Orthorhombic Cu2MnTiS4 from first principles

Cu2MnTiS4 was derived from Cu2MnZrS4 (I-42m) by replacing Zr by Ti.

The DFT code relaxed the cell in PBEsol, with the DFT code's soft PAW datasets, plane waves to 420 eV, Gaussian smearing of 0.02 eV. A copy was also relaxed with the hybrid HSE06 and the machine-learned potential SevenNet-0+D3(BJ).

Computing times, on virtual CPUs of a shared AMD EPYC server
Method | k-points | One run
PBEsol | 4×4×3 | 81 s on 1 CPU
r2SCAN | 4×4×3 | 59 s on 2 CPUs
HSE06 | 3×3×2 | 1.9 min on 2 CPUs
HISS | 3×3×2 | 2 min on 2 CPUs
SevenNet-0+D3(BJ) | n/a | under 1 s on 1 CPU
PBEsol+DMFT (w2dynamics) | 8×8×8 | not given
One run is the wall time to compute the 16-atom cell from scratch, at fixed geometry with those k-points, plus any analysis of its bands, orbitals and charges, which differs between methods. Semilocal runs correct the energies, forces and stresses of HSE06 and HISS for a coarse k-mesh, and a single run's time leaves them out. DMFT's k-points and times are for primitive cells, which can have fewer atoms, and one run covers its bands and all the iterations of its loop.

To within 0.02 Å, the relaxed crystal has the higher symmetry I-42m. In a test of crystals so near a higher symmetry, about one in twenty had stopped over 1 meV per atom short of its minimum. The formation energy's elemental references include antiferromagnetic fcc Mn and the S8 molecule. The HSE06 k-mesh is coarse, which can put its gap about 0.1 eV off. Bulk Cu2MnTiS4 was computed with one antiparallel order, which can lower its symmetry. At its relaxed geometry under PBEsol, the parallel order ends about 30 meV per magnetic atom higher, and no other order was tried.

Property | Method and value
Band gap (eV) | PBEsol gives 0.60, HSE06 gives 1.99
Formation energy (eV/atom) | PBEsol gives −0.712, HSE06 gives −0.966, SevenNet-0+D3(BJ) gives −0.750
Volume per atom (Å³) | PBEsol gives 18.44, HSE06 gives 19.76, SevenNet-0+D3(BJ) gives 18.36
Bulk modulus (GPa) | PBEsol gives 84, SevenNet-0+D3(BJ) gives 62

In PBEsol the gap is indirect; the valence edge is mainly S p, Mn d and Cu d; the conduction edge is mainly Ti d. Dynamical mean-field theory (PBEsol+DMFT in w2dynamics; U = 6 eV and J = 0.76 eV on Mn d; U = 3.7 eV and J = 0.57 eV on Ti d; a static U of 3 eV on S p) describes the paramagnet at 600 K. Such results depend on U and J, and a gap is typically 0.6 eV off. The paramagnet is an insulator, whose states are 18% Mn and Ti d just below the gap and 81% just above. It has a gap of about 1.3 eV and unscreened d moments of up to 4.7 μB.

At 0 K, PBEsol finds no imaginary vibration at the zone centre, though SevenNet-0+D3(BJ) finds a vibration that is very soft or unstable.

data_Cu2MnTiS4
_symmetry_space_group_name_H-M 'Fmm2'
_symmetry_Int_Tables_number 42
_cell_length_a 7.506
_cell_length_b 7.511
_cell_length_c 10.465
_cell_angle_alpha 90
_cell_angle_beta 90
_cell_angle_gamma 90
loop_
_atom_site_label
_atom_site_fract_x
_atom_site_fract_y
_atom_site_fract_z
S1 0.2542 0 0.1288
S2 0 0.2463 0.3712
Mn1 0 0 0.0003
Cu1 0.25 0.25 0.25
Ti1 0 0 0.4997